Relaxed structures: Mg2Y3In

The amount of Cd in Mg2Y3In was varied, by putting it in place of one In atom in cells of 36 and 24 atoms. In each cell the atoms and the lattice relaxed.

Mg2Y3In (P-3m1), relaxed in HSE06:
{"group": "P-3m1", "cell": {"a": 5.343, "c": 6.552}, "sites": [["In", "1b", 0, 0, 0.5], ["Mg", "2d", "1/3", "2/3", 0.8474], ["Y", "1a", 0, 0, 0], ["Y", "2d", "1/3", "2/3", 0.3332]]}

Cd substituting for In in Mg2Y3In (P-3m1), 16.7% Cd, relaxed in r2SCAN:
{"group": "P-31m", "cell": {"a": 9.261, "c": 13.118}, "sites": [["Cd", "1a", 0, 0, 0], ["In", "1b", 0, 0, 0.5], ["In", "2c", "1/3", "2/3", 0], ["In", "2d", "1/3", "2/3", 0.5], ["Mg", "6k", 0, 0.3333, 0.6738], ["Mg", "6k", 0, 0.3334, 0.1737], ["Y", "2e", 0, 0, 0.2488], ["Y", "4h", "1/3", "2/3", 0.2501], ["Y", "6k", 0, 0.3321, 0.9185], ["Y", "6k", 0, 0.3336, 0.4182]]}

Cd substituting for In in Mg2Y3In (P-3m1), 16.7% Cd, relaxed in PBEsol:
{"group": "P-31m", "cell": {"a": 9.144, "c": 12.928}, "sites": [["Cd", "1a", 0, 0, 0], ["In", "1b", 0, 0, 0.5], ["In", "2c", "1/3", "2/3", 0], ["In", "2d", "1/3", "2/3", 0.5], ["Mg", "6k", 0, 0.3333, 0.6724], ["Mg", "6k", 0, 0.3337, 0.1723], ["Y", "2e", 0, 0, 0.249], ["Y", "4h", "1/3", "2/3", 0.25], ["Y", "6k", 0, 0.3323, 0.9179], ["Y", "6k", 0, 0.3336, 0.4176]]}

Cd substituting for In in Mg2Y3In (P-3m1), 16.7% Cd, relaxed in HSE06:
{"group": "P-31m", "cell": {"a": 9.257, "c": 13.117}, "sites": [["Cd", "1b", 0, 0, 0.5], ["In", "1a", 0, 0, 0], ["In", "2c", "1/3", "2/3", 0], ["In", "2d", "1/3", "2/3", 0.5], ["Mg", "6k", 0, 0.3331, 0.6736], ["Mg", "6k", 0, 0.3333, 0.1737], ["Y", "2e", 0, 0, 0.2509], ["Y", "4h", "1/3", "2/3", 0.2498], ["Y", "6k", 0, 0.3323, 0.4173], ["Y", "6k", 0, 0.3337, 0.9171]]}

Cd substituting for In in Mg2Y3In (P-3m1), 25% Cd, relaxed in r2SCAN:
{"group": "C2/m", "cell": {"a": 13.12, "b": 10.696, "c": 11.348, "beta": 125.31}, "sites": [["Cd", "2b", 0, 0.5, 0], ["In", "2a", 0, 0, 0], ["In", "4f", 0.25, 0.25, 0.5], ["Mg", "4i", 0.0066, 0, 0.6665], ["Mg", "4i", 0.0073, 0.5, 0.6668], ["Mg", "8j", 0.2431, 0.2499, 0.8334], ["Y", "4h", 0, 0.2494, 0.5], ["Y", "4i", 0.2474, 0.5, 0.332], ["Y", "4i", 0.2486, 0, 0.3336], ["Y", "4i", 0.2493, 0.5, 0.0004], ["Y", "8j", 0.0013, 0.2511, 0.1661]]}

Cd substituting for In in Mg2Y3In (P-3m1), 25% Cd, relaxed in PBEsol:
{"group": "C2/m", "cell": {"a": 12.928, "b": 10.557, "c": 11.197, "beta": 125.26}, "sites": [["Cd", "2b", 0, 0.5, 0], ["In", "2a", 0, 0, 0], ["In", "4f", 0.25, 0.25, 0.5], ["Mg", "4i", 0.1609, 0, 0.6667], ["Mg", "4i", 0.1614, 0.5, 0.6666], ["Mg", "8j", 0.089, 0.25, 0.8333], ["Y", "4h", 0, 0.2505, 0.5], ["Y", "4i", 0.0841, 0.5, 0.3322], ["Y", "4i", 0.0843, 0, 0.3335], ["Y", "4i", 0.2492, 0.5, 0.9996], ["Y", "8j", 0.1653, 0.251, 0.1662]]}

Cd substituting for In in Mg2Y3In (P-3m1), 25% Cd, relaxed in HSE06:
{"group": "C2/m", "cell": {"a": 13.117, "b": 10.697, "c": 11.341, "beta": 125.29}, "sites": [["Cd", "2b", 0, 0.5, 0], ["In", "2a", 0, 0, 0], ["In", "4f", 0.25, 0.25, 0.5], ["Mg", "4i", 0.0066, 0, 0.6664], ["Mg", "4i", 0.0072, 0.5, 0.667], ["Mg", "8j", 0.2434, 0.2497, 0.8336], ["Y", "4h", 0, 0.2495, 0.5], ["Y", "4i", 0.2486, 0.5, 0.3322], ["Y", "4i", 0.2495, 0.5, 0.0004], ["Y", "4i", 0.2499, 0, 0.3336], ["Y", "8j", 0.0001, 0.251, 0.1662]]}
